Relaxed structures from a DFT study of β-Ga2O3 (C2/m) with Si on 2.5% of the Ga sites (9.5×10²⁰ cm⁻³); periodic array of neutral dopants, site beside 4 O, at the undoped r2SCAN lattice

They can include metastable forms, forms that only their symmetry keeps from distorting, and reference structures, such as a clean host or a free molecule. Many lattices were held, and may come from another functional.

A doped cell (39 Ga, 60 O and 1 Si atoms), relaxed in r2SCAN on the undoped crystal's lattice:
100
Lattice="4.7396 7.5993 5.6432 -4.7396 7.5993 -5.6432 -2.7772 0 11.2817" pbc="T T T"
Ga -4.038 7.609 -3.985
O -3.565 7.598 -2.208
Ga -3.943 6.079 -1.06
Ga -3.933 9.105 -1.047
O -2.047 12.168 -0.377
O -2.021 3.067 -0.341
O -2.03 6.079 -0.346
O -2.021 9.092 -0.341
O -4.099 7.591 0.348
Ga -2.219 4.581 1.035
Ga -2.219 7.578 1.035
Ga -2.2 10.627 1.047
O -0.29 1.549 1.37
O -0.194 4.714 1.421
O -0.194 7.445 1.421
O -0.29 10.61 1.37
O -0.297 13.679 1.373
Ga 0.718 3.066 1.664
Si 0.701 6.079 1.681
Ga -5.431 7.594 1.662
Ga 0.718 9.092 1.664
Ga 0.701 12.15 1.659
O -2.505 3.072 2.196
O -2.556 6.079 2.206
O -2.505 9.087 2.196
O -2.582 12.157 2.191
O 1.129 6.079 3.271
O 1.168 3.038 3.438
O -4.934 7.595 3.431
O 1.168 9.121 3.438
O 1.175 12.161 3.435
Ga -2.086 3.04 3.986
Ga -2.093 6.079 3.986
Ga -2.086 9.119 3.986
Ga -2.123 12.165 3.978
O -1.107 1.506 4.265
O -1.079 4.563 4.26
O -1.079 7.596 4.26
O -1.107 10.653 4.265
O -1.114 13.679 4.26
Ga 0.814 4.542 4.598
Ga -5.302 6.079 4.595
Ga 0.814 7.617 4.598
Ga -5.304 9.104 4.591
Ga 0.807 10.653 4.596
O -3.421 3.037 5.292
O -3.417 6.079 5.297
O 2.693 7.59 5.267
O -3.421 9.122 5.292
O -3.469 12.192 5.296
O 0.643 6.079 5.946
O 0.655 3.021 5.992
O -5.478 7.6 5.99
O 0.655 9.138 5.992
O 0.64 12.167 5.992
Ga -3.59 4.561 6.692
Ga 2.54 6.079 6.679
Ga -3.59 7.598 6.692
Ga 2.539 9.131 6.69
Ga -3.596 10.639 6.691
O -1.691 1.513 7.012
O -1.674 4.559 7.028
O -1.674 7.6 7.028
O -1.691 10.645 7.012
O -1.697 13.679 7.02
Ga -0.685 3.029 7.298
Ga -0.672 6.079 7.31
Ga -0.685 9.13 7.298
Ga -0.692 12.164 7.306
O -3.962 3.04 7.844
O 2.157 7.601 7.835
O -3.962 9.119 7.844
O -3.947 6.079 7.851
O -3.956 12.15 7.855
O -0.19 3.022 9.069
O -0.252 6.079 9.121
O -0.19 9.137 9.069
O -0.194 12.164 9.074
Ga -3.482 3.035 9.613
Ga -3.472 6.079 9.62
Ga 2.617 7.594 9.621
Ga -3.482 9.124 9.613
Ga -3.463 12.157 9.622
O -2.472 1.523 9.906
O -2.483 4.554 9.934
O -2.483 7.605 9.934
O -2.472 10.635 9.906
O -2.469 13.679 9.905
Ga -0.582 4.521 10.22
Ga -0.582 7.638 10.22
Ga -0.564 10.654 10.234
O 1.27 7.566 10.939
O -0.747 3.047 11.628
O -0.747 9.112 11.628
O -0.739 12.158 11.634
O -0.863 6.079 11.831
Ga 1.144 9.119 12.334
Ga 1.134 6.079 12.363
O 0.784 7.608 13.498
Ga 1.277 7.601 15.265
